Relaxed structures: Ga4Sb3As

A uniaxial stress strained Ga4Sb3As along [001]. Positive strain is tensile. The atoms and the rest of the lattice relaxed, so that the only stress is the imposed one.

Ga4Sb3As (P-43m), -2% uniaxial strain along [001], relaxed in PBEsol (GPAW):
{"group": "P-42m", "cell": {"a": 6.05, "c": 5.89}, "sites": [["As", "1d", 0.5, 0.5, 0], ["Ga", "4n", 0.2584, 0.2584, 0.7586], ["Sb", "1a", 0, 0, 0], ["Sb", "2f", 0, 0.5, 0.5]]}

Ga4Sb3As (P-43m), -1% uniaxial strain along [001], relaxed in PBEsol (GPAW):
{"group": "P-42m", "cell": {"a": 6.03, "c": 5.95}, "sites": [["As", "1d", 0.5, 0.5, 0], ["Ga", "4n", 0.2584, 0.2584, 0.7585], ["Sb", "1a", 0, 0, 0], ["Sb", "2f", 0, 0.5, 0.5]]}

Ga4Sb3As (P-43m), +1% uniaxial strain along [001], relaxed in PBEsol (GPAW):
{"group": "P-42m", "cell": {"a": 5.991, "c": 6.07}, "sites": [["As", "1d", 0.5, 0.5, 0], ["Ga", "4n", 0.2584, 0.2584, 0.7584], ["Sb", "1a", 0, 0, 0], ["Sb", "2f", 0, 0.5, 0.5]]}

Ga4Sb3As (P-43m), +2% uniaxial strain along [001], relaxed in PBEsol (GPAW):
{"group": "P-42m", "cell": {"a": 5.973, "c": 6.13}, "sites": [["As", "1d", 0.5, 0.5, 0], ["Ga", "4n", 0.2584, 0.2584, 0.7584], ["Sb", "1a", 0, 0, 0], ["Sb", "2f", 0, 0.5, 0.5]]}

Ga4Sb3As (P-43m), +2% uniaxial strain along [001], other dimensions held, relaxed in PBEsol (GPAW):
{"group": "P-42m", "cell": {"a": 6.01, "c": 6.13}, "sites": [["As", "1d", 0.5, 0.5, 0], ["Ga", "4n", 0.2584, 0.2584, 0.7583], ["Sb", "1a", 0, 0, 0], ["Sb", "2f", 0, 0.5, 0.5]]}
